Crystal record: GdLuCu2Si2 (P-3m1)

This crystal was modelled from GdCuSi (P63/mmc) by making a 1 + 1 superlattice of Gd and Lu (0001) planes.

Method
Structure relaxed by PBEsol in the program VASP. Relaxed separately: the machine-learned potential MACE-MPA-0 and r2SCAN (VASP).

Computing times, on virtual CPUs of a shared Intel Xeon server
Method | k-points | One run
PBEsol (VASP) | 10×10×5 | 1.9 min on 8 CPUs
r2SCAN (VASP) | 10×10×5 | 6.6 min on 16 CPUs
MACE-MPA-0 | n/a | under 1 s on 1 CPU
One run is the wall time to compute the 6-atom cell from scratch, at fixed geometry with those k-points, plus any analysis of its bands, orbitals and charges, which differs between methods.

PBEsol: Without U the 4f levels lie too near the Fermi level. r2SCAN: Without U the 4f levels lie too near the Fermi level. The density of states is a broadened average over interpolated bands, and can be 20% or more from the value at the Fermi level itself. The spins were started parallel, and another order may lie lower.

Structure
The crystal is trigonal (P-3m1). Its primitive cell in JSON:
{"lattice_angstrom": [[4.0935, 0.0, 0.0], [-2.0467, 3.5451, 0.0], [0.0, 0.0, 7.2961]], "species": ["Si", "Si", "Cu", "Cu", "Lu", "Gd"], "fractional": [[0.3333, 0.6667, 0.7585], [0.6667, 0.3333, 0.2415], [0.3333, 0.6667, 0.2329], [0.6667, 0.3333, 0.7671], [0.0, 0.0, 0.0], [0.0, 0.0, 0.5]]}

Properties
Property | PBEsol | MACE-MPA-0 | r2SCAN
Formation energy (eV/atom) | −0.686 | −0.661 | −0.687
Spin moment per atom (μB) | 1.18 | n/a | 1.20
Volume per atom (Å³) | 17.65 | 18.29 | 18.20
Bulk modulus (GPa) | n/a | 88 | n/a
Density of states within 0.4 eV of E_F (states/eV per atom) | 0.43 | n/a | 0.34

It has no band gap in PBEsol.

Stability
At 0 K, MACE-MPA-0 finds no imaginary vibration in a supercell of 24 atoms.